Relaxed structures: AuCu

In AuCu, every Cu atom was replaced by Li, Pd or In. Each began in the structure of AuCu, and the atoms and the lattice relaxed within its symmetry.

AuCu (I41/amd), relaxed in LDA (VASP):
{"group": "I4_1/amd", "origin": 2, "cell": {"a": 3.742, "c": 7.979}, "sites": [["Au", "4b", 0, 0.25, 0.375], ["Cu", "4a", 0, 0.25, 0.875]]}

AuCu (I41/amd), relaxed in MS0 (VASP):
{"group": "I4_1/amd", "origin": 2, "cell": {"a": 3.763, "c": 7.973}, "sites": [["Au", "4b", 0, 0.25, 0.375], ["Cu", "4a", 0, 0.25, 0.875]]}

AuLi (I41/amd), relaxed in r2SCAN (our DFT code):
{"group": "I4_1/amd", "origin": 2, "cell": {"a": 3.87, "c": 8.261}, "sites": [["Au", "4b", 0, 0.25, 0.375], ["Li", "4a", 0, 0.25, 0.875]]}

AuLi (I41/amd), relaxed in PBEsol (our DFT code):
{"group": "I4_1/amd", "origin": 2, "cell": {"a": 3.84, "c": 8.179}, "sites": [["Au", "4b", 0, 0.25, 0.375], ["Li", "4a", 0, 0.25, 0.875]]}

AuLi (I41/amd), relaxed in r2SCAN+D3(BJ)-ATM (our DFT code):
{"group": "I4_1/amd", "origin": 2, "cell": {"a": 3.832, "c": 8.263}, "sites": [["Au", "4b", 0, 0.25, 0.375], ["Li", "4a", 0, 0.25, 0.875]]}

AuLi (I41/amd), relaxed in HSE06 (our DFT code):
{"group": "I4_1/amd", "origin": 2, "cell": {"a": 3.868, "c": 8.34}, "sites": [["Au", "4b", 0, 0.25, 0.375], ["Li", "4a", 0, 0.25, 0.875]]}

AuPd (I41/amd), relaxed in r2SCAN+D3(BJ)-ATM (our DFT code):
{"group": "I4_1/amd", "origin": 2, "cell": {"a": 3.991, "c": 8.055}, "sites": [["Au", "4b", 0, 0.25, 0.375], ["Pd", "4a", 0, 0.25, 0.875]]}

AuPd (I41/amd), relaxed in HSE06 (our DFT code):
{"group": "I4_1/amd", "origin": 2, "cell": {"a": 4.018, "c": 8.043}, "sites": [["Au", "4b", 0, 0.25, 0.375], ["Pd", "4a", 0, 0.25, 0.875]]}

AuIn (I41/amd), unstable to distortion according to a learned potential, relaxed in r2SCAN (our DFT code):
{"group": "I4_1/amd", "origin": 2, "cell": {"a": 4.235, "c": 9.075}, "sites": [["Au", "4b", 0, 0.25, 0.375], ["In", "4a", 0, 0.25, 0.875]]}

AuIn (I41/amd), unstable to distortion according to a learned potential, relaxed in PBEsol (our DFT code):
{"group": "I4_1/amd", "origin": 2, "cell": {"a": 4.214, "c": 8.906}, "sites": [["Au", "4b", 0, 0.25, 0.375], ["In", "4a", 0, 0.25, 0.875]]}

AuIn (I41/amd), unstable to distortion according to a learned potential, relaxed in LDA (VASP):
{"group": "I4_1/amd", "origin": 2, "cell": {"a": 4.18, "c": 8.793}, "sites": [["Au", "4b", 0, 0.25, 0.375], ["In", "4a", 0, 0.25, 0.875]]}

AuIn (I41/amd), unstable to distortion according to a learned potential, relaxed in MS0 (VASP):
{"group": "I4_1/amd", "origin": 2, "cell": {"a": 4.199, "c": 8.867}, "sites": [["Au", "4b", 0, 0.25, 0.375], ["In", "4a", 0, 0.25, 0.875]]}

AuIn (I41/amd), unstable to distortion according to a learned potential, relaxed in r2SCAN+D3(BJ)-ATM (our DFT code):
{"group": "I4_1/amd", "origin": 2, "cell": {"a": 4.22, "c": 9.009}, "sites": [["Au", "4b", 0, 0.25, 0.375], ["In", "4a", 0, 0.25, 0.875]]}

AuIn (I41/amd), unstable to distortion according to a learned potential, relaxed in HSE06 (our DFT code):
{"group": "I4_1/amd", "origin": 2, "cell": {"a": 4.286, "c": 8.897}, "sites": [["Au", "4b", 0, 0.25, 0.375], ["In", "4a", 0, 0.25, 0.875]]}

AuPd (I41/amd), held on the lattice of AuCu, relaxed in r2SCAN (our DFT code):
{"group": "I4_1/amd", "origin": 2, "cell": {"a": 3.799, "c": 8.114}, "sites": [["Au", "4b", 0, 0.25, 0.375], ["Pd", "4a", 0, 0.25, 0.875]]}

AuPd (I41/amd), held on the lattice of AuCu, relaxed in PBEsol (our DFT code):
{"group": "I4_1/amd", "origin": 2, "cell": {"a": 3.777, "c": 8.028}, "sites": [["Au", "4b", 0, 0.25, 0.375], ["Pd", "4a", 0, 0.25, 0.875]]}

AuPd (I41/amd), held on the lattice of AuCu, relaxed in r2SCAN+D3(BJ)-ATM (our DFT code):
{"group": "I4_1/amd", "origin": 2, "cell": {"a": 3.789, "c": 8.095}, "sites": [["Au", "4b", 0, 0.25, 0.375], ["Pd", "4a", 0, 0.25, 0.875]]}

AuPd (I41/amd), held on the lattice of AuCu, relaxed in HSE06 (our DFT code):
{"group": "I4_1/amd", "origin": 2, "cell": {"a": 3.835, "c": 8.13}, "sites": [["Au", "4b", 0, 0.25, 0.375], ["Pd", "4a", 0, 0.25, 0.875]]}
